Relaxed structures: Cu6ZnGa

In Cu6ZnGa, every Zn atom was replaced by Al or In. Each began in the structure of Cu6ZnGa, and the atoms and the lattice relaxed within its symmetry.

Cu6ZnGa (P-6m2), relaxed in SCAN+rVV10 (VASP):
{"group": "P-6m2", "cell": {"a": 5.095, "c": 4.177}, "sites": [["Cu", "3j", 0.5019, 0.0039, 0], ["Cu", "3k", 0.3367, 0.1683, 0.5], ["Ga", "1d", "1/3", "2/3", 0.5], ["Zn", "1a", 0, 0, 0]]}

Cu6AlGa (P-6m2), relaxed in PBEsol (our DFT code):
{"group": "P-6m2", "cell": {"a": 5.149, "c": 4.176}, "sites": [["Al", "1a", 0, 0, 0], ["Cu", "3j", 0.5017, 0.0034, 0], ["Cu", "3k", 0.3352, 0.1676, 0.5], ["Ga", "1d", "1/3", "2/3", 0.5]]}

Cu6AlGa (P-6m2), relaxed in SCAN+rVV10 (VASP):
{"group": "P-6m2", "cell": {"a": 5.114, "c": 4.172}, "sites": [["Al", "1a", 0, 0, 0], ["Cu", "3j", 0.5021, 0.0043, 0], ["Cu", "3k", 0.3355, 0.1677, 0.5], ["Ga", "1d", "1/3", "2/3", 0.5]]}

Cu6AlGa (P-6m2), relaxed in r2SCAN+SOC (our DFT code):
{"group": "P-6m2", "cell": {"a": 5.166, "c": 4.188}, "sites": [["Al", "1a", 0, 0, 0], ["Cu", "3j", 0.5016, 0.0032, 0], ["Cu", "3k", 0.3348, 0.1674, 0.5], ["Ga", "1d", "1/3", "2/3", 0.5]]}

Cu6InGa (P-6m2), relaxed in SCAN+rVV10 (VASP):
{"group": "P-6m2", "cell": {"a": 5.268, "c": 4.206}, "sites": [["Cu", "3j", 0.5009, 0.0017, 0], ["Cu", "3k", 0.3511, 0.1755, 0.5], ["Ga", "1d", "1/3", "2/3", 0.5], ["In", "1a", 0, 0, 0]]}

Cu6InGa (P-6m2), relaxed in r2SCAN+SOC (our DFT code):
{"group": "P-6m2", "cell": {"a": 5.316, "c": 4.252}, "sites": [["Cu", "3j", 0.5014, 0.0028, 0], ["Cu", "3k", 0.351, 0.1755, 0.5], ["Ga", "1d", "1/3", "2/3", 0.5], ["In", "1a", 0, 0, 0]]}
